Relaxed structures: TiSeS

One point defect at a time was put into TiSeS: S vacancy; Se vacancy; Ti vacancy (next to 6 Se). The perfect cell has 24 atoms. Its lattice was held, and the atoms relaxed.

A neutral S vacancy in TiSeS (P-3m1), 24-atom cell, relaxed in PBE+D3(BJ) (VASP):
{"group": "P3m1", "cell": {"a": 6.823, "c": 11.396}, "sites": [["S", "1b", "1/3", "2/3", 0.6349], ["S", "3d", 0.0043, 0.5022, 0.375], ["S", "3d", 0.3253, 0.1626, 0.6159], ["Se", "1a", 0, 0, 0.8601], ["Se", "1b", "1/3", "2/3", 0.1381], ["Se", "3d", 0.3305, 0.1652, 0.1401], ["Se", "3d", 0.5013, 0.0026, 0.8614], ["Ti", "1c", "2/3", "1/3", 0.0036], ["Ti", "1c", "2/3", "1/3", 0.4956], ["Ti", "3d", 0.1668, 0.3336, 0.9993], ["Ti", "3d", 0.1803, 0.3605, 0.5055]]}

A neutral Ti vacancy (next to 6 Se) in TiSeS (P-3m1), 24-atom cell, relaxed in PBE+D3(BJ) (VASP):
{"group": "P-3m1", "cell": {"a": 6.823, "c": 11.396}, "sites": [["S", "2d", "1/3", "2/3", 0.3752], ["S", "6i", 0.1667, 0.3334, 0.6233], ["Se", "2d", "1/3", "2/3", 0.8598], ["Se", "6i", 0.1648, 0.3296, 0.1348], ["Ti", "1b", 0, 0, 0.5], ["Ti", "3e", 0, 0.5, 0], ["Ti", "3f", 0, 0.5, 0.5]]}
